Relaxed structures from a DFT study of interstitial Cu in InP (F-43m)

They can include metastable forms, forms that only their symmetry keeps from distorting, and reference structures, such as a clean host or a free molecule. Many lattices were held, and may come from another functional.

A supercell with the defect (1 Cu, 32 In and 32 P atoms, charge +1), relaxed in r2SCAN:
65
Lattice="0 11.8937 0 -11.8937 0 0 0 0 11.8937" pbc="T T T"
In -5.808 0.014 0.016
In -0.029 0.013 0.016
In -8.937 3 0.016
In -2.964 2.984 0.003
In -5.942 5.927 0.001
In -0.013 5.936 0.003
In -8.936 8.779 0.016
In -2.957 8.913 0
P -10.412 1.493 1.492
P -4.436 1.525 1.523
P -7.434 4.466 1.491
P -1.493 4.468 1.495
P -10.443 7.412 1.523
P -4.455 7.43 1.467
P -7.458 10.433 1.458
P -1.491 10.409 1.491
In -8.937 0.013 3.003
In -2.964 0.001 2.987
In -5.961 2.991 2.993
In -0.012 2.983 2.986
In -8.924 5.936 2.986
In -2.98 5.951 2.984
In -5.928 8.899 2.964
In -0.02 8.932 2.993
P -7.431 7.436 4.446
P -4.461 10.406 4.446
P -7.434 1.492 4.464
P -1.493 1.496 4.466
P -10.415 4.468 4.466
P -4.463 4.47 4.468
P -1.495 7.438 4.468
P -10.411 10.409 4.465
In -0.013 0.001 5.938
In -8.923 2.984 5.938
In -8.921 8.912 5.93
In -5.941 11.892 5.93
In -2.98 2.981 5.954
In -5.948 5.952 5.955
In -0.01 5.951 5.954
In -2.981 8.919 5.955
P -10.443 1.525 7.41
P -4.455 1.469 7.428
P -7.431 4.448 7.435
P -1.494 4.469 7.437
P -10.388 7.429 7.428
P -4.468 7.443 7.442
P -7.419 10.394 7.404
P -1.473 10.406 7.435
In -8.936 0.014 8.781
In -5.928 2.961 8.901
In -0.02 2.991 8.935
In -8.921 5.927 8.915
In -2.982 5.952 8.921
In -11.884 8.899 8.901
In -5.954 8.926 8.927
In -2.957 11.892 8.915
P -7.458 1.459 10.432
P -1.491 1.492 10.408
P -4.461 4.448 10.404
P -10.411 4.466 10.408
P -7.418 7.406 10.392
P -1.473 7.436 10.404
P -10.378 10.433 10.431
P -4.431 10.394 10.392
Cu -8.508 11.48 11.481

A supercell with the defect (1 Cu, 108 In and 108 P atoms, charge +1), relaxed in r2SCAN:
217
Lattice="0 17.8406 0 -17.8406 0 0 0 0 17.8406" pbc="T T T"
In -11.749 0.014 0.015
In -5.942 0.002 0.002
In -0.037 0.016 0.016
In -14.884 3.01 0.016
In -2.982 2.982 0.007
In -11.895 5.953 0.001
In -5.944 5.952 0
In -0.009 5.955 0.007
In -14.869 8.915 0.002
In -8.914 8.915 0
In -2.979 8.917 0
In -11.882 11.866 -0.001
In -5.942 11.888 0
In -14.882 14.722 0.015
In -8.893 14.855 0
In -2.98 14.868 0.002
P -16.359 1.492 1.492
P -10.376 1.523 1.522
P -4.463 1.49 1.49
P -13.381 4.471 1.494
P -7.428 4.468 1.491
P -1.492 4.465 1.49
P -16.357 7.436 1.49
P -10.405 7.433 1.486
P -4.463 7.436 1.49
P -13.381 10.401 1.488
P -7.434 10.407 1.485
P -1.495 10.401 1.491
P -16.391 13.349 1.523
P -10.402 13.376 1.47
P -4.46 13.379 1.487
P -13.407 16.381 1.46
P -7.428 16.354 1.488
P -1.498 16.354 1.495
In -14.883 0.016 3.011
In -2.983 0.007 2.983
In -11.906 2.992 2.992
In -5.946 2.978 2.978
In -0.014 2.986 2.987
In -14.874 5.955 2.982
In -8.919 5.951 2.977
In -2.979 5.952 2.979
In -11.892 8.915 2.976
In -5.95 8.923 2.977
In -0.005 8.919 2.978
In -14.864 11.872 2.987
In -8.918 11.89 2.976
In -2.978 11.892 2.977
In -11.874 14.846 2.967
In -5.943 14.865 2.976
In -0.019 14.879 2.992
In -8.9 17.837 2.987
P -10.417 16.359 4.449
P -13.381 1.494 4.471
P -7.428 1.491 4.468
P -1.492 1.489 4.466
P -16.357 4.465 4.465
P -10.405 4.467 4.466
P -4.463 4.464 4.464
P -13.38 7.435 4.463
P -7.436 7.437 4.463
P -1.491 7.436 4.464
P -16.358 10.401 4.469
P -10.409 10.408 4.458
P -4.463 10.409 4.463
P -13.387 13.39 4.45
P -7.435 13.382 4.458
P -1.493 13.378 4.466
P -16.362 16.354 4.472
P -4.462 16.353 4.464
In -8.922 8.923 5.95
In -11.893 11.897 5.941
In -5.95 11.895 5.95
In -8.924 14.866 5.941
In -11.895 0.001 5.953
In -5.944 0 5.952
In -0.009 0.007 5.956
In -14.874 2.982 5.956
In -8.919 2.977 5.951
In -2.979 2.979 5.952
In -11.893 5.952 5.952
In -5.95 5.951 5.951
In -0.006 5.952 5.952
In -14.868 8.917 5.952
In -2.977 8.923 5.951
In -0.004 11.892 5.951
In -14.869 14.868 5.954
In -2.979 14.866 5.953
P -16.357 1.49 7.436
P -10.405 1.486 7.432
P -4.463 1.489 7.437
P -13.38 4.463 7.435
P -7.436 4.463 7.437
P -1.491 4.464 7.436
P -16.357 7.436 7.437
P -10.407 7.437 7.437
P -4.462 7.436 7.436
P -13.378 10.408 7.429
P -7.434 10.408 7.434
P -1.49 10.409 7.437
P -16.354 13.379 7.433
P -10.406 13.379 7.428
P -4.464 13.381 7.437
P -13.381 16.354 7.434
P -7.435 16.351 7.429
P -1.49 16.353 7.435
In -14.869 0.002 8.915
In -8.914 0 8.915
In -2.979 0 8.918
In -11.891 2.976 8.915
In -5.95 2.977 8.923
In -0.005 2.978 8.92
In -8.922 5.95 8.923
In -14.867 5.952 8.917
In -2.977 5.951 8.923
In -11.893 8.923 8.923
In -5.948 8.922 8.922
In -0.004 8.923 8.923
In -14.868 11.888 8.915
In -8.919 11.893 8.918
In -2.976 11.895 8.923
In -11.891 14.864 8.914
In -5.949 14.867 8.923
In -0.003 14.865 8.916
P -13.38 1.488 10.401
P -7.434 1.485 10.407
P -1.495 1.491 10.402
P -16.358 4.468 10.401
P -10.408 4.458 10.407
P -4.463 4.463 10.409
P -13.378 7.429 10.408
P -7.434 7.434 10.407
P -1.489 7.437 10.409
P -16.352 10.407 10.408
P -10.404 10.408 10.407
P -4.461 10.408 10.408
P -13.375 13.372 10.397
P -7.434 13.378 10.407
P -1.484 13.382 10.408
P -10.399 16.348 10.397
P -16.355 16.354 10.401
P -4.455 16.351 10.409
In -11.882 0 11.867
In -5.941 0 11.888
In -14.863 2.987 11.873
In -8.917 2.976 11.891
In -2.977 2.977 11.892
In -11.892 5.941 11.897
In -5.949 5.95 11.895
In -0.003 5.951 11.893
In -14.867 8.915 11.888
In -8.919 8.919 11.893
In -2.976 8.923 11.895
In -11.89 11.892 11.892
In -5.945 11.893 11.893
In -0.003 11.89 11.891
In -14.867 14.855 11.867
In -8.918 14.864 11.891
In -2.967 14.866 11.898
In -0.013 17.837 11.873
P -16.389 1.523 13.35
P -13.363 16.338 13.348
P -10.402 1.471 13.376
P -4.459 1.486 13.379
P -13.385 4.45 13.39
P -7.434 4.458 13.381
P -1.493 4.466 13.378
P -16.353 7.433 13.379
P -10.406 7.429 13.379
P -4.464 7.437 13.381
P -13.374 10.397 13.372
P -7.434 10.408 13.378
P -1.485 10.408 13.382
P -16.337 13.376 13.376
P -10.409 13.382 13.382
P -4.455 13.38 13.38
P -7.423 16.348 13.372
P -1.476 16.359 13.391
In -14.882 0.014 14.723
In -11.875 2.966 14.848
In -17.834 14.846 14.848
In -8.893 0 14.855
In -2.98 0.001 14.868
In -5.942 2.976 14.865
In -0.018 2.992 14.879
In -8.923 5.941 14.866
In -14.868 5.953 14.868
In -2.979 5.952 14.866
In -11.89 8.914 14.864
In -5.949 8.923 14.866
In -0.003 8.915 14.865
In -14.867 11.866 14.856
In -8.918 11.892 14.863
In -2.968 11.897 14.867
In -11.893 14.867 14.867
In -5.94 14.864 14.864
P -10.399 10.397 16.347
P -13.364 13.348 16.337
P -7.423 13.372 16.348
P -10.374 16.337 16.337
P -13.408 1.458 16.381
P -7.427 1.488 16.354
P -1.498 1.494 16.354
P -16.361 4.471 16.354
P -10.417 4.45 16.359
P -4.461 4.463 16.354
P -13.38 7.434 16.354
P -7.435 7.429 16.351
P -1.49 7.435 16.354
P -16.355 10.401 16.354
P -4.456 10.408 16.351
P -1.477 13.39 16.36
P -16.326 16.381 16.381
P -4.461 16.354 16.354
Cu -14.452 17.424 17.428
In -8.899 2.987 17.836
In -0.014 11.872 17.837

A supercell with the defect (1 Cu, 32 In and 32 P atoms, charge +1), relaxed in HSE06 with r2SCAN's correction to the forces for the k-mesh:
65
Lattice="0 11.8446 0 -11.8446 0 0 0 0 11.8446" pbc="T T T"
Cu -8.886 0.002 0.002
P -10.338 1.456 1.455
P -4.423 1.486 1.484
P -7.383 4.448 1.485
P -1.472 4.435 1.47
P -10.368 7.386 1.484
P -4.435 7.398 1.471
P -1.485 10.346 1.485
P -7.414 10.377 1.455
In -5.911 2.958 2.96
In -0.009 2.968 2.97
In -8.878 5.915 2.961
In -2.955 5.915 2.96
In -11.843 8.871 2.96
In -5.904 8.864 2.969
In -8.877 11.837 3.029
In -2.956 11.837 2.961
P -7.383 1.487 4.446
P -1.472 1.471 4.433
P -10.353 4.435 4.433
P -4.433 4.437 4.436
P -7.399 7.398 4.434
P -1.475 7.396 4.436
P -10.369 10.346 4.446
P -4.436 10.362 4.434
In -8.878 2.959 5.917
In -2.955 2.958 5.917
In -11.843 5.915 5.917
In -5.913 5.915 5.917
In -8.878 8.871 5.917
In -2.956 8.873 5.917
In -5.911 11.838 5.917
In 0 11.837 5.917
P -10.368 1.486 7.384
P -4.435 1.473 7.396
P -7.399 4.436 7.397
P -1.475 4.437 7.394
P -10.354 7.398 7.396
P -4.433 7.396 7.394
P -7.383 10.346 7.384
P -1.473 10.362 7.397
In -8.877 11.837 8.806
In -11.843 2.958 8.872
In -5.904 2.967 8.865
In -8.878 5.916 8.873
In -2.956 5.915 8.874
In -5.912 8.871 8.873
In -0.008 8.864 8.865
In -2.956 11.838 8.873
P -1.485 1.487 10.344
P -10.369 4.448 10.344
P -7.383 7.386 10.345
P -4.423 10.346 10.345
P -7.414 1.456 10.375
P -4.436 4.436 10.36
P -1.473 7.398 10.36
P -10.338 10.377 10.375
In -8.877 3.028 11.839
In -2.956 2.959 11.839
In -5.911 5.916 11.84
In 0 5.915 11.839
In -8.877 8.804 11.839
In -2.956 8.871 11.84
In -5.845 11.837 11.839
In -0.068 11.837 11.839

A supercell with the defect (1 Cu, 32 In and 32 P atoms, charge +1), relaxed in PBEsol with r2SCAN's correction to the forces for the k-mesh:
65
Lattice="0 11.8636 0 -11.8636 0 0 0 0 11.8636" pbc="T T T"
In -5.802 0.009 0.011
In -0.031 0.01 0.014
In -8.912 2.996 0.014
In -2.957 2.974 0.003
In -5.926 5.915 0
In -0.011 5.921 0.003
In -8.909 8.766 0.011
In -2.951 8.891 0
P -10.38 1.483 1.482
P -4.426 1.517 1.515
P -7.413 4.456 1.486
P -1.487 4.455 1.49
P -10.413 7.395 1.515
P -4.444 7.412 1.464
P -7.439 10.407 1.452
P -1.487 10.379 1.487
In -8.911 0.009 2.997
In -2.957 0 2.976
In -5.944 2.98 2.982
In -0.009 2.972 2.975
In -8.901 5.921 2.976
In -2.972 5.936 2.975
In -5.914 8.878 2.96
In -0.017 8.905 2.983
P -7.413 7.416 4.436
P -4.449 10.38 4.436
P -7.414 1.489 4.452
P -1.487 1.49 4.453
P -10.387 4.455 4.453
P -4.451 4.456 4.454
P -1.49 7.417 4.456
P -10.386 10.38 4.453
In -5.926 0 5.915
In -0.01 0 5.924
In -8.901 2.974 5.923
In -2.971 2.973 5.937
In -5.931 5.934 5.938
In -0.009 5.935 5.938
In -8.898 8.891 5.917
In -2.972 8.895 5.939
P -10.413 1.517 7.393
P -4.444 1.467 7.41
P -7.413 4.437 7.415
P -1.488 4.456 7.417
P -10.362 7.412 7.41
P -4.454 7.421 7.42
P -7.396 10.366 7.385
P -1.47 10.38 7.415
In -8.908 0.009 8.767
In -2.95 0 8.892
In -5.916 2.955 8.882
In -0.016 2.98 8.91
In -8.898 5.915 8.892
In -2.972 5.934 8.897
In -11.857 8.878 8.88
In -5.935 8.9 8.901
P -7.442 1.452 10.408
P -1.487 1.489 10.38
P -4.449 4.437 10.379
P -10.385 4.456 10.379
P -7.397 7.389 10.362
P -1.471 7.416 10.378
P -10.349 10.408 10.404
P -4.42 10.366 10.362
Cu -8.546 11.506 11.512
